Relaxed structures: LaAg2GeSi

Biaxial strain was applied to LaAg2GeSi in the (001) plane. Positive strain is tensile. The atoms and the rest of the lattice relaxed, so that the only stress is the imposed one.

LaAg2GeSi (I4mm), relaxed in r2SCAN-L (VASP):
{"group": "I4mm", "cell": {"a": 4.337, "c": 10.905}, "sites": [["Ag", "4b", 0, 0.5, 0.2553], ["Ge", "2a", 0, 0, 0.6068], ["La", "2a", 0, 0, 0.0017], ["Si", "2a", 0, 0, 0.3875]]}

LaAg2GeSi (I4mm), relaxed in HISS (our DFT code):
{"group": "I4mm", "cell": {"a": 4.318, "c": 10.868}, "sites": [["Ag", "4b", 0, 0.5, 0.2547], ["Ge", "2a", 0, 0, 0.6074], ["La", "2a", 0, 0, 0.0011], ["Si", "2a", 0, 0, 0.3887]]}

LaAg2GeSi (I4mm), -1.2% biaxial strain in the (001) plane, relaxed in r2SCAN (our DFT code):
{"group": "I4mm", "cell": {"a": 4.284, "c": 10.923}, "sites": [["Ag", "4b", 0, 0.5, 0.2553], ["Ge", "2a", 0, 0, 0.607], ["La", "2a", 0, 0, 0.0014], ["Si", "2a", 0, 0, 0.3875]]}

LaAg2GeSi (I4mm), -1.2% biaxial strain in the (001) plane, relaxed in PBEsol (our DFT code):
{"group": "I4mm", "cell": {"a": 4.235, "c": 10.796}, "sites": [["Ag", "4b", 0, 0.5, 0.255], ["Ge", "2a", 0, 0, 0.6087], ["La", "2a", 0, 0, 0.0012], ["Si", "2a", 0, 0, 0.3867]]}

LaAg2GeSi (I4mm), -1.2% biaxial strain in the (001) plane, relaxed in r2SCAN-L (VASP):
{"group": "I4mm", "cell": {"a": 4.285, "c": 11.011}, "sites": [["Ag", "4b", 0, 0.5, 0.2552], ["Ge", "2a", 0, 0, 0.6062], ["La", "2a", 0, 0, 0.001], ["Si", "2a", 0, 0, 0.3889]]}

LaAg2GeSi (I4mm), -1.2% biaxial strain in the (001) plane, relaxed in HSE06 (our DFT code):
{"group": "I4mm", "cell": {"a": 4.271, "c": 10.984}, "sites": [["Ag", "4b", 0, 0.5, 0.2548], ["Ge", "2a", 0, 0, 0.607], ["La", "2a", 0, 0, 0.0009], ["Si", "2a", 0, 0, 0.389]]}

LaAg2GeSi (I4mm), -1.2% biaxial strain in the (001) plane, relaxed in HISS (our DFT code):
{"group": "I4mm", "cell": {"a": 4.266, "c": 10.964}, "sites": [["Ag", "4b", 0, 0.5, 0.2547], ["Ge", "2a", 0, 0, 0.6067], ["La", "2a", 0, 0, 0.0009], ["Si", "2a", 0, 0, 0.3897]]}

LaAg2GeSi (I4mm), +1.2% biaxial strain in the (001) plane, relaxed in r2SCAN (our DFT code):
{"group": "I4mm", "cell": {"a": 4.388, "c": 10.699}, "sites": [["Ag", "4b", 0, 0.5, 0.2554], ["Ge", "2a", 0, 0, 0.6088], ["La", "2a", 0, 0, 0.0018], ["Si", "2a", 0, 0, 0.3852]]}

LaAg2GeSi (I4mm), +1.2% biaxial strain in the (001) plane, relaxed in PBEsol (our DFT code):
{"group": "I4mm", "cell": {"a": 4.338, "c": 10.564}, "sites": [["Ag", "4b", 0, 0.5, 0.2551], ["Ge", "2a", 0, 0, 0.6106], ["La", "2a", 0, 0, 0.0016], ["Si", "2a", 0, 0, 0.3842]]}

LaAg2GeSi (I4mm), +1.2% biaxial strain in the (001) plane, relaxed in r2SCAN-L (VASP):
{"group": "I4mm", "cell": {"a": 4.389, "c": 10.791}, "sites": [["Ag", "4b", 0, 0.5, 0.2554], ["Ge", "2a", 0, 0, 0.6076], ["La", "2a", 0, 0, 0.0018], ["Si", "2a", 0, 0, 0.3863]]}

LaAg2GeSi (I4mm), +1.2% biaxial strain in the (001) plane, relaxed in HSE06 (our DFT code):
{"group": "I4mm", "cell": {"a": 4.375, "c": 10.779}, "sites": [["Ag", "4b", 0, 0.5, 0.2549], ["Ge", "2a", 0, 0, 0.6086], ["La", "2a", 0, 0, 0.0013], ["Si", "2a", 0, 0, 0.3868]]}

LaAg2GeSi (I4mm), +1.2% biaxial strain in the (001) plane, relaxed in HISS (our DFT code):
{"group": "I4mm", "cell": {"a": 4.37, "c": 10.767}, "sites": [["Ag", "4b", 0, 0.5, 0.2547], ["Ge", "2a", 0, 0, 0.6082], ["La", "2a", 0, 0, 0.0012], ["Si", "2a", 0, 0, 0.3877]]}

LaAg2GeSi (I4mm), +2.4% biaxial strain in the (001) plane, relaxed in r2SCAN (our DFT code):
{"group": "I4mm", "cell": {"a": 4.44, "c": 10.583}, "sites": [["Ag", "4b", 0, 0.5, 0.2554], ["Ge", "2a", 0, 0, 0.6099], ["La", "2a", 0, 0, 0.0019], ["Si", "2a", 0, 0, 0.3839]]}

LaAg2GeSi (I4mm), +2.4% biaxial strain in the (001) plane, relaxed in PBEsol (our DFT code):
{"group": "I4mm", "cell": {"a": 4.389, "c": 10.446}, "sites": [["Ag", "4b", 0, 0.5, 0.2552], ["Ge", "2a", 0, 0, 0.6117], ["La", "2a", 0, 0, 0.0017], ["Si", "2a", 0, 0, 0.3828]]}

LaAg2GeSi (I4mm), +2.4% biaxial strain in the (001) plane, relaxed in r2SCAN-L (VASP):
{"group": "I4mm", "cell": {"a": 4.441, "c": 10.671}, "sites": [["Ag", "4b", 0, 0.5, 0.2553], ["Ge", "2a", 0, 0, 0.6089], ["La", "2a", 0, 0, 0.0019], ["Si", "2a", 0, 0, 0.3851]]}

LaAg2GeSi (I4mm), +2.4% biaxial strain in the (001) plane, relaxed in HSE06 (our DFT code):
{"group": "I4mm", "cell": {"a": 4.426, "c": 10.642}, "sites": [["Ag", "4b", 0, 0.5, 0.2549], ["Ge", "2a", 0, 0, 0.6099], ["La", "2a", 0, 0, 0.0015], ["Si", "2a", 0, 0, 0.3854]]}

LaAg2GeSi (I4mm), +2.4% biaxial strain in the (001) plane, relaxed in HISS (our DFT code):
{"group": "I4mm", "cell": {"a": 4.422, "c": 10.639}, "sites": [["Ag", "4b", 0, 0.5, 0.2547], ["Ge", "2a", 0, 0, 0.6094], ["La", "2a", 0, 0, 0.0014], ["Si", "2a", 0, 0, 0.3863]]}

LaAg2GeSi (I4mm), +2.4% biaxial strain in the (001) plane, other dimensions held, relaxed in r2SCAN (our DFT code):
{"group": "I4mm", "cell": {"a": 4.44, "c": 10.814}, "sites": [["Ag", "4b", 0, 0.5, 0.2556], ["Ge", "2a", 0, 0, 0.6085], ["La", "2a", 0, 0, 0.0018], ["Si", "2a", 0, 0, 0.385]]}

LaAg2GeSi (I4mm), +2.4% biaxial strain in the (001) plane, other dimensions held, relaxed in PBEsol (our DFT code):
{"group": "I4mm", "cell": {"a": 4.389, "c": 10.681}, "sites": [["Ag", "4b", 0, 0.5, 0.2553], ["Ge", "2a", 0, 0, 0.6106], ["La", "2a", 0, 0, 0.0015], ["Si", "2a", 0, 0, 0.3839]]}

LaAg2GeSi (I4mm), +2.4% biaxial strain in the (001) plane, other dimensions held, relaxed in r2SCAN-L (VASP):
{"group": "I4mm", "cell": {"a": 4.441, "c": 10.911}, "sites": [["Ag", "4b", 0, 0.5, 0.2558], ["Ge", "2a", 0, 0, 0.6074], ["La", "2a", 0, 0, 0.0013], ["Si", "2a", 0, 0, 0.3864]]}

LaAg2GeSi (I4mm), +2.4% biaxial strain in the (001) plane, other dimensions held, relaxed in HSE06 (our DFT code):
{"group": "I4mm", "cell": {"a": 4.426, "c": 10.884}, "sites": [["Ag", "4b", 0, 0.5, 0.2551], ["Ge", "2a", 0, 0, 0.6083], ["La", "2a", 0, 0, 0.0014], ["Si", "2a", 0, 0, 0.3867]]}

LaAg2GeSi (I4mm), +2.4% biaxial strain in the (001) plane, other dimensions held, relaxed in HISS (our DFT code):
{"group": "I4mm", "cell": {"a": 4.422, "c": 10.868}, "sites": [["Ag", "4b", 0, 0.5, 0.2549], ["Ge", "2a", 0, 0, 0.6079], ["La", "2a", 0, 0, 0.0013], ["Si", "2a", 0, 0, 0.3876]]}
